Relaxed structures: LaYCN2O2

One point defect at a time was put into LaYCN2O2: O vacancy (next to 1 La and 3 Y); La vacancy. The perfect cell has 28 atoms. Its lattice was held, and the atoms relaxed.

LaYCN2O2 (P3m1), relaxed in r2SCAN:
{"group": "P3m1", "cell": {"a": 3.858, "c": 8.302}, "sites": [["C", "1b", "1/3", "2/3", 0.3263], ["La", "1c", "2/3", "1/3", 0.9987], ["N", "1b", "1/3", "2/3", 0.1781], ["N", "1b", "1/3", "2/3", 0.474], ["O", "1a", 0, 0, 0.9105], ["O", "1c", "2/3", "1/3", 0.7051], ["Y", "1a", 0, 0, 0.6392]]}

A neutral O vacancy (next to 1 La and 3 Y) in LaYCN2O2 (P3m1), 28-atom cell, relaxed in r2SCAN:
{"group": "P3m1", "cell": {"a": 7.717, "c": 8.302}, "sites": [["C", "1a", 0, 0, 0.3222], ["C", "3d", 0.5004, 0.0009, 0.3283], ["La", "1c", "2/3", "1/3", 0.0075], ["La", "3d", 0.1668, 0.3336, 0.9972], ["N", "1a", 0, 0, 0.174], ["N", "1a", 0, 0, 0.47], ["N", "3d", 0.0046, 0.5023, 0.1802], ["N", "3d", 0.5033, 0.0066, 0.4762], ["O", "1b", "1/3", "2/3", 0.9091], ["O", "3d", 0.1666, 0.3332, 0.7047], ["O", "3d", 0.3377, 0.1688, 0.9083], ["Y", "1b", "1/3", "2/3", 0.6392], ["Y", "3d", 0.3269, 0.1635, 0.6383]]}

A neutral O vacancy (next to 1 La and 3 Y) in LaYCN2O2 (P3m1), 28-atom cell, relaxed in PBEsol:
{"group": "P3m1", "cell": {"a": 7.668, "c": 8.231}, "sites": [["C", "1a", 0, 0, 0.3218], ["C", "3d", 0.5008, 0.0015, 0.3283], ["La", "1c", "2/3", "1/3", 0.0093], ["La", "3d", 0.1667, 0.3334, 0.9968], ["N", "1a", 0, 0, 0.1715], ["N", "1a", 0, 0, 0.4716], ["N", "3d", 0.0048, 0.5024, 0.1781], ["N", "3d", 0.504, 0.008, 0.4782], ["O", "1b", "1/3", "2/3", 0.9093], ["O", "3d", 0.1668, 0.3336, 0.7051], ["O", "3d", 0.339, 0.1695, 0.9077], ["Y", "1b", "1/3", "2/3", 0.6397], ["Y", "3d", 0.3265, 0.1632, 0.6386]]}

A neutral La vacancy in LaYCN2O2 (P3m1), 28-atom cell, spin-polarized, relaxed in r2SCAN:
{"group": "P3m1", "cell": {"a": 7.717, "c": 8.302}, "sites": [["C", "1a", 0, 0, 0.3303], ["C", "3d", 0.5011, 0.0023, 0.3334], ["La", "3d", 0.1645, 0.329, 0.9926], ["N", "1a", 0, 0, 0.1828], ["N", "1a", 0, 0, 0.4785], ["N", "3d", 0.0429, 0.5215, 0.1922], ["N", "3d", 0.5203, 0.0406, 0.4786], ["O", "1b", "1/3", "2/3", 0.9056], ["O", "1c", "2/3", "1/3", 0.6938], ["O", "3d", 0.1721, 0.3442, 0.6894], ["O", "3d", 0.3102, 0.1551, 0.9005], ["Y", "1b", "1/3", "2/3", 0.6457], ["Y", "3d", 0.3254, 0.1627, 0.644]]}

A neutral La vacancy in LaYCN2O2 (P3m1), 28-atom cell, spin-polarized, relaxed in PBEsol:
{"group": "P3m1", "cell": {"a": 7.668, "c": 8.231}, "sites": [["C", "1a", 0, 0, 0.3292], ["C", "3d", 0.0147, 0.5073, 0.333], ["La", "3d", 0.1655, 0.331, 0.9925], ["N", "1a", 0, 0, 0.1797], ["N", "1a", 0, 0, 0.4792], ["N", "3d", 0.0439, 0.5219, 0.1869], ["N", "3d", 0.5048, 0.0095, 0.4823], ["O", "1b", "1/3", "2/3", 0.9038], ["O", "1c", "2/3", "1/3", 0.678], ["O", "3d", 0.1697, 0.3394, 0.6961], ["O", "3d", 0.3148, 0.1574, 0.903], ["Y", "1b", "1/3", "2/3", 0.6422], ["Y", "3d", 0.331, 0.1655, 0.6451]]}
